Magnetic moments of SrCo9Sn2 (P4/mbm)

The starting structure is that of LaCu9In2 (P4/mbm), with Cu replaced by Co, La replaced by Sr, and In replaced by Sn.

Method
VASP relaxed the atoms and the lattice in PBE, with PBE PAW potentials (Co, Sr_sv, Sn_d), a 520 eV cutoff, Gaussian smearing of 0.1 eV and 3×3×5 k-points along the computed cell's own vectors. The spins are collinear and spin–orbit coupling is left out, so no moment has an orbital part. An atom's moment is the part within a sphere round it, so the atoms' moments needn't add up to the cell's. In a test, such moments on V to Ni lay typically 0.2 to 0.4 μB from measured ordered moments.

Computing times, on virtual CPUs of a shared server
Method | k-points | Work | Runs | Total CPU time
PBE (VASP) | 3×3×5 | 1 cell of 24 atoms, relaxed | 2 | 60 min
A total includes any relaxation, mostly from another method's geometry, and further runs for band edges, spin states, other properties or references, whose cells and meshes can differ.

The PBE formation energy is against the pure elements, each relaxed by the same method, and has no fitted corrections. In a test on known compounds, such values lay typically 0.05 eV per atom from measured enthalpies, and over 0.18 in one case of ten.

Structure
The crystal is tetragonal (P4/mbm). Its 24-atom cell in JSON:
{"lattice_angstrom": [[8.2648, 0.0, 0.0], [0.0, 8.2648, 0.0], [0.0, 0.0, 4.9707]], "species": ["Co", "Co", "Co", "Co", "Co", "Co", "Co", "Co", "Co", "Co", "Co", "Co", "Co", "Co", "Co", "Co", "Co", "Co", "Sr", "Sr", "Sn", "Sn", "Sn", "Sn"], "fractional": [[0.5, 0.0, 0.5], [0.0, 0.5, 0.5], [0.2094, 0.073, 0.5], [0.7906, 0.927, 0.5], [0.073, 0.7906, 0.5], [0.7094, 0.427, 0.5], [0.927, 0.2094, 0.5], [0.2906, 0.573, 0.5], [0.573, 0.7094, 0.5], [0.427, 0.2906, 0.5], [0.671, 0.171, 0.2439], [0.329, 0.829, 0.7561], [0.329, 0.829, 0.2439], [0.171, 0.329, 0.2439], [0.171, 0.329, 0.7561], [0.671, 0.171, 0.7561], [0.829, 0.671, 0.7561], [0.829, 0.671, 0.2439], [0.0, 0.0, 0.0], [0.5, 0.5, 0.0], [0.1287, 0.6287, 0.0], [0.8713, 0.3713, 0.0], [0.6287, 0.8713, 0.0], [0.3713, 0.1287, 0.0]]}

Spin moments in μB, in the same order of atoms:
PBE: 1.54 1.54 1.54 1.54 1.54 1.54 1.54 1.54 1.54 1.54 1.28 1.28 1.28 1.28 1.28 1.28 1.28 1.28 −0.08 −0.08 −0.06 −0.06 −0.06 −0.06

Results
Property | Method and value
Net spin moment of the 24-atom cell | PBE gives 24.37 μB
Formation energy | PBE gives 0.052 eV/atom
Volume | PBE gives 14.15 Å³ per atom

In PBE the state given has parallel spins, and no gap or one of under 0.1 eV. Its spins started with sizes of 2.5 μB on Co. The crystal was relaxed from a start with parallel spins. No other order was tried, so the true one is left open. The relaxation kept the symmetry of the atoms and their starting spins. Any distortions of under 0.02 Å were then averaged out.

As the formation energy is positive, the crystal is unstable against its elements in this method.